Relaxed structures: KYF4

Shear strain was applied to KYF4 between [0001] and [1-100]. The strain is the decrease of the right angle between them, in hundredths of a radian. Indices refer to the conventional cell of the ordered crystal (R-3m). Only the atoms relaxed in the strained cells.

KYF4 (R-3m), +1.5% shear strain between [0001] and [1-100], relaxed in PBE (VASP):
{"group": "C2/m", "cell": {"a": 6.975, "b": 4.027, "c": 7.383, "beta": 107.49}, "sites": [["F", "4i", 0.1011, 0, 0.3065], ["F", "4i", 0.1459, 0.5, 0.9355], ["K", "2d", 0, 0.5, 0.5], ["Y", "2a", 0, 0, 0]]}

KYF4 (R-3m), +3% shear strain between [0001] and [1-100], relaxed in PBE (VASP):
{"group": "C2/m", "cell": {"a": 6.975, "b": 4.027, "c": 7.351, "beta": 106.71}, "sites": [["F", "4i", 0.1, 0, 0.3065], ["F", "4i", 0.1466, 0.5, 0.9355], ["K", "2d", 0, 0.5, 0.5], ["Y", "2a", 0, 0, 0]]}

KYF4 (R-3m), +4.5% shear strain between [0001] and [1-100], relaxed in PBE (VASP):
{"group": "C2/m", "cell": {"a": 6.976, "b": 4.027, "c": 7.318, "beta": 105.93}, "sites": [["F", "4i", 0.0987, 0, 0.3065], ["F", "4i", 0.1474, 0.5, 0.9356], ["K", "2d", 0, 0.5, 0.5], ["Y", "2a", 0, 0, 0]]}
